Relaxed structures: ScInS3

One point defect at a time was put into a sheet of ScInS3: S vacancy (next to 1 In and 2 Sc); S vacancy (next to 2 In and 1 Sc); Sc vacancy. The perfect cell has 20 atoms. Its lattice was held, and the atoms relaxed.

A sheet of ScInS3, relaxed in HSE06 (our DFT code):
20
Lattice="-6.5122 -3.8531 0 6.5122 -3.8531 0 0 0 20.4225" pbc="T T F"
S -1.538 -6.743 6.505
S -1.538 -2.89 6.505
In -2.724 -4.816 7.449
S 1.395 -4.816 7.45
In 3.789 -4.816 7.449
S 1.395 -0.963 7.45
Sc 0.128 -6.743 8.557
Sc 0.128 -2.89 8.557
S -1.344 -4.816 9.598
S -1.344 -0.963 9.598
S 1.344 -6.743 10.824
S 1.344 -2.89 10.824
Sc -0.128 -4.816 11.866
Sc -0.128 -0.963 11.866
S -1.395 -6.743 12.973
In -3.789 -2.89 12.973
S -1.395 -2.89 12.973
In 2.724 -2.89 12.973
S 1.538 -4.816 13.918
S 1.538 -0.963 13.918

A sheet of ScInS3, relaxed in BLYP (SIESTA):
20
Lattice="-6.7189 -3.9503 0 6.7189 -3.9503 0 0 0 20.4225" pbc="T T F"
S -1.557 -6.913 6.422
S -1.557 -2.963 6.422
In -2.82 -4.938 7.366
S 1.425 -4.938 7.395
In 3.899 -4.938 7.366
S 1.425 -0.988 7.395
Sc 0.159 -6.913 8.538
Sc 0.159 -2.963 8.538
S -1.335 -4.938 9.572
S -1.335 -0.988 9.572
S 1.335 -6.913 10.85
S 1.335 -2.963 10.85
Sc -0.159 -4.938 11.885
Sc -0.159 -0.988 11.885
S -1.425 -6.913 13.028
S -1.425 -2.963 13.028
In -3.899 -2.963 13.056
In 2.82 -2.963 13.056
S 1.557 -4.938 14
S 1.557 -0.988 14

A neutral S vacancy (next to 1 In and 2 Sc) in a sheet of ScInS3, 20-atom cell, relaxed in HSE06 (our DFT code):
19
Lattice="-6.5122 -3.8531 0 6.5122 -3.8531 0 0 0 20.4225" pbc="T T F"
S 4.871 -2.998 6.637
S -1.641 -2.782 6.637
In -2.698 -4.816 7.415
S 1.378 -0.963 7.456
In 3.111 -4.816 7.586
Sc -0.057 -6.922 8.605
Sc -0.057 -2.711 8.605
S -1.183 -4.816 9.55
S -1.411 -0.963 9.724
S 1.445 -6.75 10.742
S 1.445 -2.883 10.742
Sc 0.024 -4.816 11.829
Sc -0.004 -0.963 11.875
In -3.662 -2.897 12.883
In 2.851 -2.883 12.883
S -1.267 -6.724 12.95
S -1.267 -2.909 12.95
S -4.824 -4.816 13.877
S 1.693 -4.816 13.852

A neutral S vacancy (next to 1 In and 2 Sc) in a sheet of ScInS3, 20-atom cell, relaxed in PBEsol (our DFT code):
19
Lattice="-6.402 -3.8119 0 6.402 -3.8119 0 0 0 20.4225" pbc="T T F"
S 4.699 -2.994 6.692
S -1.703 -2.724 6.692
S 1.229 -0.953 7.428
In -2.743 -4.765 7.477
In 2.956 -4.765 7.733
Sc -0.126 -6.837 8.64
Sc -0.126 -2.693 8.64
S -1.259 -4.765 9.627
S -1.462 -0.953 9.787
S 1.499 -6.681 10.651
S 1.499 -2.849 10.651
Sc 0.102 -4.765 11.777
Sc 0.069 -0.953 11.832
In -3.52 -2.864 12.803
In 2.882 -2.853 12.803
S -1.131 -6.65 12.962
S -1.131 -2.88 12.962
S -4.686 -4.765 13.832
S 1.718 -4.765 13.808

A neutral S vacancy (next to 1 In and 2 Sc) in a sheet of ScInS3, 20-atom cell, relaxed in r2SCAN (our DFT code):
19
Lattice="-6.4925 -3.8543 0 6.4925 -3.8543 0 0 0 20.4225" pbc="T T F"
S 4.799 -3.001 6.655
S -1.693 -2.781 6.655
S 1.312 -0.964 7.435
In -2.744 -4.818 7.454
In 3.051 -4.818 7.627
Sc -0.097 -6.921 8.613
Sc -0.097 -2.715 8.613
S -1.228 -4.818 9.589
S -1.444 -0.964 9.754
S 1.48 -6.755 10.701
S 1.48 -2.881 10.701
Sc 0.065 -4.818 11.82
Sc 0.031 -0.964 11.87
In -3.607 -2.898 12.842
In 2.886 -2.884 12.842
S -1.21 -6.725 12.966
S -1.21 -2.911 12.966
S 1.738 -4.818 13.836
S -4.76 -4.818 13.86

A neutral S vacancy (next to 1 In and 2 Sc) in a sheet of ScInS3, 20-atom cell, relaxed in BLYP (SIESTA):
19
Lattice="-6.7189 -3.9503 0 6.7189 -3.9503 0 0 0 20.4225" pbc="T T F"
S 5.114 -3.039 6.536
S -1.605 -2.887 6.536
In -2.788 -4.938 7.324
In 3.194 -4.938 7.398
S 1.39 -0.988 7.418
Sc -0.103 -7.13 8.603
Sc -0.103 -2.746 8.603
S -1.159 -4.938 9.523
S -1.457 -0.988 9.735
S 1.441 -6.923 10.763
S 1.441 -2.953 10.763
Sc 0.016 -4.938 11.848
Sc -0.016 -0.988 11.924
S -1.289 -6.892 13.01
In -3.764 -2.97 12.954
S -1.289 -2.984 13.01
In 2.955 -2.955 12.954
S 1.724 -4.938 13.931
S -4.997 -4.938 13.966

A neutral S vacancy (next to 2 In and 1 Sc) in a sheet of ScInS3, 20-atom cell, relaxed in HSE06 (our DFT code):
19
Lattice="-6.5122 -3.8531 0 6.5122 -3.8531 0 0 0 20.4225" pbc="T T F"
S 4.78 -2.89 6.591
In 3.821 -5.178 7.348
In -2.691 -4.454 7.348
S 1.376 -4.821 7.434
S 1.376 -0.959 7.434
Sc 0.024 -6.743 8.453
Sc 0.391 -2.89 8.729
S -1.295 -4.719 9.545
S -1.295 -1.061 9.545
S 1.298 -6.743 10.804
S 1.444 -2.89 10.914
Sc -0.139 -4.82 11.846
Sc -0.139 -0.96 11.846
In -3.805 -2.89 12.917
S -1.391 -6.743 12.959
S -1.408 -2.89 12.956
In 2.737 -2.89 13.132
S 1.519 -4.842 13.935
S 1.519 -0.937 13.935

A neutral S vacancy (next to 2 In and 1 Sc) in a sheet of ScInS3, 20-atom cell, relaxed in PBEsol (our DFT code):
19
Lattice="-6.402 -3.8119 0 6.402 -3.8119 0 0 0 20.4225" pbc="T T F"
S 4.633 -2.859 6.639
In 3.67 -5.115 7.434
S 1.221 -4.77 7.424
In -2.732 -4.414 7.434
S 1.221 -0.948 7.424
Sc -0.058 -6.671 8.52
Sc 0.263 -2.859 8.74
S -1.38 -4.68 9.647
S -1.38 -1.038 9.647
S 1.373 -6.671 10.718
S 1.502 -2.859 10.807
Sc -0.055 -4.771 11.807
Sc -0.055 -0.947 11.807
In -3.639 -2.859 12.842
S -1.241 -6.671 12.981
S -1.248 -2.859 12.993
In 2.773 -2.859 13.037
S 1.559 -4.793 13.885
S -4.843 -4.737 13.885

A neutral S vacancy (next to 2 In and 1 Sc) in a sheet of ScInS3, 20-atom cell, relaxed in r2SCAN (our DFT code):
19
Lattice="-6.4925 -3.8543 0 6.4925 -3.8543 0 0 0 20.4225" pbc="T T F"
S 4.706 -2.891 6.615
In 3.757 -5.18 7.391
S 1.305 -4.821 7.422
In -2.735 -4.456 7.391
S 1.305 -0.96 7.422
Sc -0.025 -6.745 8.468
Sc 0.328 -2.891 8.729
S -1.35 -4.727 9.596
S -1.35 -1.054 9.596
S 1.346 -6.745 10.76
S 1.488 -2.891 10.858
Sc -0.095 -4.824 11.839
Sc -0.095 -0.957 11.839
In -3.736 -2.891 12.874
S -1.329 -6.745 12.972
S -1.337 -2.891 12.98
In 2.773 -2.891 13.085
S 1.571 -4.846 13.916
S 1.571 -0.935 13.916

A neutral S vacancy (next to 2 In and 1 Sc) in a sheet of ScInS3, 20-atom cell, relaxed in BLYP (SIESTA):
19
Lattice="-6.7189 -3.9503 0 6.7189 -3.9503 0 0 0 20.4225" pbc="T T F"
S 5.001 -2.963 6.481
In 3.91 -5.299 7.243
In -2.809 -4.576 7.243
S 1.377 -4.931 7.367
S 1.377 -0.995 7.367
Sc 0.048 -6.913 8.409
Sc 0.453 -2.963 8.743
S -1.284 -4.827 9.516
S -1.284 -1.098 9.516
S 1.286 -6.913 10.829
S 1.466 -2.963 10.952
Sc -0.168 -4.945 11.86
Sc -0.168 -0.98 11.86
S -1.418 -6.913 13.007
In -3.908 -2.963 12.983
S -1.429 -2.963 13.012
In 2.841 -2.963 13.246
S 1.544 -4.969 14.02
S 1.544 -0.956 14.02

A neutral Sc vacancy in a sheet of ScInS3, 20-atom cell, spin-polarized, relaxed in HSE06 (our DFT code) (doubtful: the cell, or its vacuum, may be too small for this result):
19
Lattice="-6.5122 -3.8531 0 6.5122 -3.8531 0 0 0 20.4225" pbc="T T F"
S -1.482 -2.89 6.434
S 1.6 -4.385 6.965
S 1.6 -1.395 6.965
In -2.575 -4.864 7.422
In 3.937 -4.769 7.422
S -1.087 -6.743 7.518
Sc 0.311 -2.89 8.441
S -1.734 -3.931 9.803
S -1.734 -1.848 9.803
S 1.205 -6.743 10.811
S 1.349 -2.89 10.801
Sc -0.106 -4.782 11.903
Sc -0.106 -0.998 11.903
S -1.568 -6.743 12.538
In -3.834 -2.89 12.815
S -1.42 -2.89 13.117
In 2.618 -2.89 13.061
S 1.493 -4.852 13.949
S 1.493 -0.927 13.949

A neutral Sc vacancy in a sheet of ScInS3, 20-atom cell, spin-polarized, relaxed in PBEsol (our DFT code) (doubtful: the cell, or its vacuum, may be too small for this result):
19
Lattice="-6.402 -3.8119 0 6.402 -3.8119 0 0 0 20.4225" pbc="T T F"
S -1.498 -2.859 6.472
S 1.448 -4.439 7.011
S 1.448 -1.279 7.011
In -2.617 -4.797 7.512
In 3.785 -4.733 7.512
S -1.108 -6.671 7.721
Sc 0.265 -2.859 8.458
S -1.748 -3.904 9.868
S -1.748 -1.814 9.868
S 1.262 -6.671 10.719
S 1.414 -2.859 10.721
Sc -0.031 -4.729 11.826
Sc -0.031 -0.989 11.826
S -1.493 -6.671 12.408
In -3.688 -2.859 12.741
In 2.605 -2.859 13.022
S -1.286 -2.859 13.104
S 1.49 -4.822 13.909
S 1.49 -0.895 13.909

A neutral Sc vacancy in a sheet of ScInS3, 20-atom cell, spin-polarized, relaxed in r2SCAN (our DFT code) (doubtful: the cell, or its vacuum, may be too small for this result):
19
Lattice="-6.4925 -3.8543 0 6.4925 -3.8543 0 0 0 20.4225" pbc="T T F"
S -1.532 -2.891 6.44
S 1.521 -4.457 6.991
S 1.521 -1.324 6.991
In -2.628 -4.849 7.472
In 3.864 -4.787 7.472
S -1.15 -6.745 7.618
Sc 0.28 -2.891 8.43
S -1.755 -3.938 9.836
S -1.755 -1.844 9.836
S 1.25 -6.745 10.76
S 1.396 -2.891 10.751
Sc -0.06 -4.787 11.873
Sc -0.06 -0.994 11.873
S -1.522 -6.745 12.512
In -3.761 -2.891 12.769
In 2.639 -2.891 13.028
S -1.351 -2.891 13.123
S 1.533 -4.864 13.923
S 1.533 -0.917 13.923

A neutral Sc vacancy in a sheet of ScInS3, 20-atom cell, spin-polarized, relaxed in BLYP (SIESTA) (doubtful: the cell, or its vacuum, may be too small for this result):
19
Lattice="-6.7189 -3.9503 0 6.7189 -3.9503 0 0 0 20.4225" pbc="T T F"
S -1.528 -2.963 6.325
S 1.556 -4.599 6.96
S 1.556 -1.327 6.96
S -1.192 -6.913 7.346
In -2.715 -4.964 7.339
In 4.003 -4.912 7.339
Sc 0.346 -2.963 8.411
S -1.737 -4.05 9.793
S -1.737 -1.875 9.793
S 1.227 -6.913 10.846
S 1.384 -2.963 10.814
Sc -0.081 -4.884 11.941
Sc -0.081 -1.041 11.941
S -1.566 -6.913 12.52
In -3.92 -2.963 12.881
In 2.769 -2.963 13.141
S -1.417 -2.963 13.204
S 1.547 -4.963 14.034
S 1.547 -0.962 14.034
